Relaxed structures: TiFeO3

In TiFeO3, every Fe atom was replaced by Ga or Ru. Each began in the structure of TiFeO3, and the atoms and the lattice relaxed within its symmetry.

TiFeO3 (R-3), spin-polarized, relaxed in HISS:
{"group": "R-3", "cell": {"a": 5.095, "c": 13.873}, "sites": [["Fe", "6c", 0, 0, 0.1427], ["O", "18f", 0.0127, 0.6387, 0.9217], ["Ti", "6c", 0, 0, 0.3518]]}

TiFeO3 (R-3), spin-polarized, relaxed in HSE06:
{"group": "R-3", "cell": {"a": 5.106, "c": 13.874}, "sites": [["Fe", "6c", 0, 0, 0.1449], ["O", "18f", 0.0122, 0.3715, 0.9213], ["Ti", "6c", 0, 0, 0.352]]}

TiGaO3 (R-3), spin-polarized, relaxed in r2SCAN:
{"group": "R-3", "cell": {"a": 5.016, "c": 13.946}, "sites": [["Ga", "6c", 0, 0, 0.1469], ["O", "18f", 0.0073, 0.3109, 0.7522], ["Ti", "6c", 0, 0, 0.3501]]}

TiGaO3 (R-3), spin-polarized, relaxed in PBEsol:
{"group": "R-3", "cell": {"a": 5.006, "c": 13.956}, "sites": [["Ga", "6c", 0, 0, 0.1466], ["O", "18f", 0.0046, 0.6951, 0.7517], ["Ti", "6c", 0, 0, 0.3494]]}

TiRuO3 (R-3), relaxed in HISS:
{"group": "R-3", "cell": {"a": 5.181, "c": 13.271}, "sites": [["O", "18f", 0.0094, 0.3566, 0.9212], ["Ru", "6c", 0, 0, 0.1584], ["Ti", "6c", 0, 0, 0.3439]]}

TiRuO3 (R-3), relaxed in HSE06:
{"group": "R-3", "cell": {"a": 5.219, "c": 13.124}, "sites": [["O", "18f", 0.0092, 0.6563, 0.9203], ["Ru", "6c", 0, 0, 0.1592], ["Ti", "6c", 0, 0, 0.3436]]}
